Relaxed structures: TaP

In TaP, one Ta atom in 18 was replaced by V or Nb. All runs used one cell of 36 atoms, in which the atoms and the lattice relaxed.

V substituting for Ta in TaP (I41md), 1 in 18, relaxed in r2SCAN (VASP):
{"group": "Imm2", "cell": {"a": 9.932, "b": 9.938, "c": 11.423}, "sites": [["P", "2a", 0, 0, 0.2503], ["P", "2b", 0, 0.5, 0.4992], ["P", "4c", 0.1636, 0, 0.9962], ["P", "4c", 0.1669, 0.5, 0.7492], ["P", "4d", 0, 0.167, 0.4994], ["P", "4d", 0, 0.3335, 0.2496], ["P", "8e", 0.1624, 0.1642, 0.7512], ["P", "8e", 0.1666, 0.3334, 0], ["Ta", "2b", 0, 0.5, 0.0832], ["Ta", "4c", 0.1663, 0, 0.5837], ["Ta", "4c", 0.1674, 0.5, 0.3329], ["Ta", "4d", 0, 0.1664, 0.083], ["Ta", "4d", 0, 0.334, 0.8332], ["Ta", "8e", 0.1672, 0.3333, 0.5828], ["Ta", "8e", 0.1675, 0.1676, 0.3331], ["V", "2a", 0, 0, 0.8327]]}

V substituting for Ta in TaP (I41md), 1 in 18, relaxed in PBEsol (VASP):
{"group": "Imm2", "cell": {"a": 9.897, "b": 9.92, "c": 11.257}, "sites": [["P", "2a", 0, 0, 0.4998], ["P", "2b", 0, 0.5, 0.2506], ["P", "4c", 0.1634, 0.5, 0.996], ["P", "4c", 0.167, 0, 0.7493], ["P", "4d", 0, 0.1665, 0.2498], ["P", "4d", 0, 0.3328, 0.4997], ["P", "8e", 0.1618, 0.336, 0.7516], ["P", "8e", 0.1666, 0.1665, 0.0005], ["Ta", "2a", 0, 0, 0.0831], ["Ta", "4c", 0.1661, 0.5, 0.5835], ["Ta", "4c", 0.1673, 0, 0.3323], ["Ta", "4d", 0, 0.1656, 0.8329], ["Ta", "4d", 0, 0.3335, 0.0828], ["Ta", "8e", 0.1674, 0.1667, 0.5827], ["Ta", "8e", 0.1676, 0.3322, 0.3325], ["V", "2b", 0, 0.5, 0.8325]]}

Nb substituting for Ta in TaP (I41md), 1 in 18, relaxed in r2SCAN (VASP) (doubtful: the k-mesh, or the interpolation on it, may be too coarse):
{"group": "Imm2", "cell": {"a": 9.96, "b": 9.963, "c": 11.451}, "sites": [["Nb", "2b", 0, 0.5, 0.8331], ["P", "2a", 0, 0, 0.4995], ["P", "2b", 0, 0.5, 0.2498], ["P", "4c", 0.1668, 0.5, 0.9999], ["P", "4c", 0.1668, 0, 0.7495], ["P", "4d", 0, 0.1666, 0.2497], ["P", "4d", 0, 0.3335, 0.4998], ["P", "8e", 0.1665, 0.1668, 0.9995], ["P", "8e", 0.1667, 0.3332, 0.7496], ["Ta", "2a", 0, 0, 0.083], ["Ta", "4c", 0.1669, 0, 0.333], ["Ta", "4c", 0.1671, 0.5, 0.583], ["Ta", "4d", 0, 0.1663, 0.8328], ["Ta", "4d", 0, 0.3335, 0.0832], ["Ta", "8e", 0.1666, 0.3333, 0.3331], ["Ta", "8e", 0.1666, 0.1666, 0.583]]}

Nb substituting for Ta in TaP (I41md), 1 in 18, relaxed in PBEsol (VASP) (doubtful: the k-mesh, or the interpolation on it, may be too coarse):
{"group": "Imm2", "cell": {"a": 9.92, "b": 9.925, "c": 11.325}, "sites": [["Nb", "2a", 0, 0, 0.8329], ["P", "2a", 0, 0, 0.25], ["P", "2b", 0, 0.5, 0.4997], ["P", "4c", 0.1667, 0, 0], ["P", "4c", 0.1668, 0.5, 0.7497], ["P", "4d", 0, 0.1665, 0.5], ["P", "4d", 0, 0.3334, 0.2499], ["P", "8e", 0.1665, 0.1667, 0.7499], ["P", "8e", 0.1665, 0.3332, 0.9998], ["Ta", "2b", 0, 0.5, 0.0828], ["Ta", "4c", 0.1669, 0.5, 0.3328], ["Ta", "4c", 0.167, 0, 0.5828], ["Ta", "4d", 0, 0.1665, 0.083], ["Ta", "4d", 0, 0.3337, 0.8326], ["Ta", "8e", 0.1666, 0.1667, 0.3328], ["Ta", "8e", 0.1666, 0.3334, 0.5828]]}
